Tetragonal CaTe3 from first principles

This crystal was modelled from MgS3 (Pmm2) by replacing Mg by Ca, then replacing S by Te.

Method
PBEsol: plane-wave DFT (VASP), gave the structure
SevenNet-0: machine-learned potential, relaxed for itself

Computing times, on virtual CPUs of a shared server
Method | k-points | One run
PBEsol (VASP) | 8×6×8 | 2.6 min on 1 CPU
r2SCAN (VASP) | 8×6×8 | 9.3 min on 1 CPU
SevenNet-0 | n/a | under 1 s on 1 CPU
One run is the wall time to compute the 4-atom cell from scratch, at fixed geometry with those k-points, plus any analysis of its bands, orbitals and charges, which differs between methods.

An atom moved by 0.9 Å as the cell relaxed, so its bonds may not be those that it was built with. A machine-learned potential finds that this structure, once disturbed, distorts and gains at least 10 meV per atom. The density of states is a broadened average over interpolated bands, and can be 20% or more from the value at the Fermi level itself. The orbitals' densities at the program's own Fermi level add up to more than the PBEsol density of states. Two such values in three are over 10% too low, and some by half. The Fermi velocity is from interpolated bands, which at times puts it 10 to 20% too low.

Properties
Property | PBEsol | SevenNet-0
Formation energy (eV/atom) | −0.761 | −0.807
Volume per atom (Å³) | 31.70 | 32.68
Bulk modulus (GPa) | n/a | 40
Density of states at E_F (states/eV per atom) | 0.28 | n/a
Mean Fermi velocity (10⁵ m/s) | 15.4 | n/a

It has no band gap in PBEsol, and the states at the Fermi level are mainly Te p.

Stability
At 0 K, SevenNet-0 finds it unstable, with imaginary vibration at the zone centre (down to 66i cm⁻¹).

Structure
data_CaTe3
_symmetry_space_group_name_H-M 'P4/mmm'
_symmetry_Int_Tables_number 123
_cell_length_a 4.437
_cell_length_b 4.437
_cell_length_c 6.441
_cell_angle_alpha 90
_cell_angle_beta 90
_cell_angle_gamma 90
loop_
_atom_site_label
_atom_site_fract_x
_atom_site_fract_y
_atom_site_fract_z
Ca1 0 0 0.5
Te1 0.5 0.5 0
Te2 0 0 0
Te3 0.5 0.5 0.5